Relaxed structures: YPtCd

Films of YPtCd with (110) faces were cut to different thicknesses. Each has the bulk's composition, and bare surfaces. The in-plane lattice was held at the bulk's, and all atoms relaxed.

The (110) surface of YPtCd (I4mm), 5.2 Å film, relaxed in PBEsol (VASP):
6
Lattice="5.1661 0 0 -2.583 4.5887 0 0 0 15.5839" pbc="T T F"
Y 2.583 0.105 6.402
Cd 2.583 3.08 6.542
Pt 0 1.404 6.767
Pt 2.583 1.404 8.817
Cd 0 3.08 9.042
Y 0 0.105 9.182

The (110) surface of YPtCd (I4mm), 7.8 Å film, relaxed in PBEsol (VASP):
9
Lattice="5.1661 0 0 -2.583 4.5887 0 0 0 18.1677" pbc="T T F"
Cd 2.583 3.076 6.394
Y 2.583 0.122 6.48
Pt 0 1.519 6.721
Y 0 0.03 9.084
Pt 2.583 1.318 9.084
Cd 0 2.982 9.084
Pt 0 1.519 11.447
Y 2.583 0.122 11.688
Cd 2.583 3.076 11.774

The (110) surface of YPtCd (I4mm), 10.3 Å film, relaxed in PBEsol (VASP):
12
Lattice="5.1661 0 0 -2.583 4.5887 0 0 0 20.7516" pbc="T T F"
Cd 2.583 3.064 6.445
Y 2.583 0.113 6.451
Pt 0 1.535 6.727
Pt 2.583 1.396 9.017
Y 0 0.077 9.09
Cd 0 2.993 9.101
Y 2.583 0.077 11.662
Pt 0 1.396 11.735
Cd 2.583 2.993 11.65
Pt 2.583 1.535 14.025
Y 0 0.113 14.301
Cd 0 3.064 14.306

The (110) surface of YPtCd (I4mm), 12.9 Å film, relaxed in PBEsol (VASP):
15
Lattice="5.1661 0 0 -2.583 4.5887 0 0 0 23.3355" pbc="T T F"
Cd 2.583 3.07 6.413
Y 2.583 0.121 6.462
Pt 0 1.543 6.727
Pt 2.583 1.391 9.018
Y 0 0.07 9.086
Cd 0 2.993 9.108
Y 2.583 0.103 11.668
Pt 0 1.478 11.668
Cd 2.583 2.987 11.668
Y 0 0.07 14.249
Cd 0 2.993 14.228
Pt 2.583 1.391 14.317
Pt 0 1.543 16.608
Y 2.583 0.121 16.874
Cd 2.583 3.07 16.922
